Relaxed structures: Ti3AlC2

Biaxial strain was applied to Ti3AlC2 in the (0001) plane. Positive strain is tensile. The atoms and the rest of the lattice relaxed, so that the only stress is the imposed one.

Ti3AlC2 (P63/mmc), -1% biaxial strain in the (0001) plane, relaxed in r2SCAN (VASP):
{"group": "P6_3/mmc", "cell": {"a": 3.041, "c": 18.723}, "sites": [["Al", "2b", 0, 0, 0.25], ["C", "4f", "1/3", "2/3", 0.5693], ["Ti", "2a", 0, 0, 0], ["Ti", "4f", "1/3", "2/3", 0.1275]]}

Ti3AlC2 (P63/mmc), -2% biaxial strain in the (0001) plane, relaxed in r2SCAN (VASP):
{"group": "P6_3/mmc", "cell": {"a": 3.011, "c": 18.807}, "sites": [["Al", "2b", 0, 0, 0.25], ["C", "4f", "1/3", "2/3", 0.5692], ["Ti", "2a", 0, 0, 0], ["Ti", "4f", "1/3", "2/3", 0.1277]]}

Ti3AlC2 (P63/mmc), -2% biaxial strain in the (0001) plane, relaxed in PBEsol (VASP):
{"group": "P6_3/mmc", "cell": {"a": 2.99, "c": 18.686}, "sites": [["Al", "2b", 0, 0, 0.25], ["C", "4f", "1/3", "2/3", 0.569], ["Ti", "2a", 0, 0, 0], ["Ti", "4f", "1/3", "2/3", 0.1273]]}

Ti3AlC2 (P63/mmc), -3% biaxial strain in the (0001) plane, relaxed in r2SCAN (VASP):
{"group": "P6_3/mmc", "cell": {"a": 2.98, "c": 18.893}, "sites": [["Al", "2b", 0, 0, 0.25], ["C", "4f", "1/3", "2/3", 0.5692], ["Ti", "2a", 0, 0, 0], ["Ti", "4f", "1/3", "2/3", 0.1278]]}

Ti3AlC2 (P63/mmc), -3% biaxial strain in the (0001) plane, relaxed in PBEsol (VASP):
{"group": "P6_3/mmc", "cell": {"a": 2.96, "c": 18.778}, "sites": [["Al", "2b", 0, 0, 0.25], ["C", "4f", "1/3", "2/3", 0.5689], ["Ti", "2a", 0, 0, 0], ["Ti", "4f", "1/3", "2/3", 0.1275]]}

Ti3AlC2 (P63/mmc), -3% biaxial strain in the (0001) plane, other dimensions held, relaxed in r2SCAN (VASP):
{"group": "P6_3/mmc", "cell": {"a": 2.98, "c": 18.639}, "sites": [["Al", "2b", 0, 0, 0.25], ["C", "4f", "1/3", "2/3", 0.5695], ["Ti", "2a", 0, 0, 0], ["Ti", "4f", "1/3", "2/3", 0.1286]]}

Ti3AlC2 (P63/mmc), -3% biaxial strain in the (0001) plane, other dimensions held, relaxed in PBEsol (VASP):
{"group": "P6_3/mmc", "cell": {"a": 2.96, "c": 18.507}, "sites": [["Al", "2b", 0, 0, 0.25], ["C", "4f", "1/3", "2/3", 0.5693], ["Ti", "2a", 0, 0, 0], ["Ti", "4f", "1/3", "2/3", 0.1283]]}
